Relaxed structures: PbSnHfTiO6

In PbSnHfTiO6, every Ti atom was replaced by Zr or Nb. Each began in the structure of PbSnHfTiO6, and the atoms and the lattice relaxed within its symmetry.

PbSnHfZrO6 (F-43m), held on the lattice of PbSnHfTiO6, relaxed in PBEsol (VASP):
{"group": "F-43m", "cell": {"a": 8.006}, "sites": [["Hf", "4a", 0, 0, 0], ["O", "24f", 0, 0, 0.249], ["Pb", "4c", 0.25, 0.25, 0.25], ["Sn", "4d", 0.25, 0.25, 0.75], ["Zr", "4b", 0, 0, 0.5]]}
